Relaxed structures: TiTaC2

The amount of S in TiTaC2 was varied, by putting it in place of one C atom in cells of 28, 16 and 8 atoms. In each cell the atoms and the lattice relaxed.

S substituting for C in TiTaC2 (R-3m), 7.14% S, relaxed in PBEsol (VASP):
{"group": "R3", "cell": {"a": 8.276, "c": 15.286}, "sites": [["C", "3a", 0, 0, 0.2511], ["C", "9b", 0.0466, 0.2375, 0.4156], ["C", "9b", 0.0517, 0.2373, 0.9168], ["C", "9b", 0.1423, 0.7134, 0.7492], ["C", "9b", 0.1471, 0.7184, 0.253], ["S", "3a", 0, 0, 0.7438], ["Ta", "3a", 0, 0, 0.4994], ["Ta", "9b", 0.0448, 0.2369, 0.1659], ["Ta", "9b", 0.1279, 0.7145, 0.5061], ["Ti", "3a", 0, 0, 0.0008], ["Ti", "9b", 0.0472, 0.2574, 0.6608], ["Ti", "9b", 0.1417, 0.7118, 0.0009]]}

S substituting for C in TiTaC2 (R-3m), 12.5% S, relaxed in PBEsol (VASP):
{"group": "R3m", "cell": {"a": 6.303, "c": 15.404}, "sites": [["C", "3a", 0, 0, 0.2525], ["C", "9b", 0.1668, 0.3336, 0.5846], ["C", "9b", 0.1668, 0.3337, 0.0829], ["S", "3a", 0, 0, 0.7442], ["Ta", "3a", 0, 0, 0.5001], ["Ta", "9b", 0.1763, 0.3527, 0.8389], ["Ti", "3a", 0, 0, 0.0002], ["Ti", "9b", 0.0251, 0.5125, 0.9946]]}

S substituting for C in TiTaC2 (R-3m), 25% S, relaxed in PBEsol (VASP):
8
Lattice="-3.145 0 0 1.5725 -2.7237 0 1.5725 -0.9079 10.9099" pbc="T T T"
C 0 -1.816 1.13
Ta -1.573 -0.908 2.256
S 1.573 -2.724 4.117
Ti 0 -1.816 5.936
C -1.573 -0.908 6.997
Ta 1.573 -2.724 8.303
C 0 -1.816 9.568
Ti -1.573 -0.908 10.787
